Crystal record: Nd2Ni2In (P4/mbm)

The starting structure is Materials Project mp-1079664.

VASP relaxed the atoms and the lattice in PBE, with PBE PAW potentials (Ni_pv, In_d, Nd_3), a 520 eV cutoff, Gaussian smearing of 0.1 eV and 4×4×7 k-points along the computed cell's own vectors. The spins are collinear and spin–orbit coupling is left out, so no moment has an orbital part. An atom's moment is the part within a sphere round it, so the atoms' moments needn't add up to the cell's.

Computing times, on virtual CPUs of a shared Intel Xeon server
Method | k-points | Work | Runs | Total CPU time
PBE (VASP) | 4×4×7 | 1 cell of 10 atoms, relaxed | 7 | 10 h
A total includes any relaxation, mostly from another method's geometry, and further runs for band edges, spin states, other properties or references, whose cells and meshes can differ.

The 4f electrons of Nd are frozen in the core, as in Nd³⁺, so no computed moment includes theirs. By Hund's rules the free ion has 3.27 μB, from spin and orbit together, and a crystal's field can lower that. The PBE formation energy is against the pure elements, each relaxed by the same method, and has no fitted corrections. In a test on known compounds, such values lay typically 0.05 eV per atom from measured enthalpies, and over 0.18 in one case of ten. It doesn't show whether the crystal is stable against other compounds.

The crystal is tetragonal, P4/mbm (No. 127), with a = 7.541 Å, c = 3.819 Å. These and the sites are of the conventional cell, and the computed one has 10 atoms.

Element | Site | Position | Spin moment in PBE, without the 4f electrons of Nd (μB)
Ni | 4g | 0.3829, 0.1171, 0 | 0.00
In | 2a | 0, 0, 0 | 0.00
Nd | 4h | 0.1770, 0.3230, 1/2 | 0.00

Net spin moment of the 10-atom cell, without the 4f electrons of Nd: PBE gives 0.00 μB
Formation energy: PBE gives −0.437 eV/atom
Volume: PBE gives 21.72 Å³ per atom

In PBE the state given has no atom with a moment of 0.1 μB or more, and no gap or one of under 0.1 eV. Its spins started with sizes of 1.5 μB on Ni. The crystal was first relaxed from a start with parallel spins, and two other patterns of signs were then tried at that geometry. Both ended with much the same moments as the first. An order that wasn't tried may lie lower. The relaxation kept the symmetry of the atoms and their starting spins. Any distortions of under 0.02 Å were then averaged out. The crystal started in the space group Pbam and ended in P4/mbm.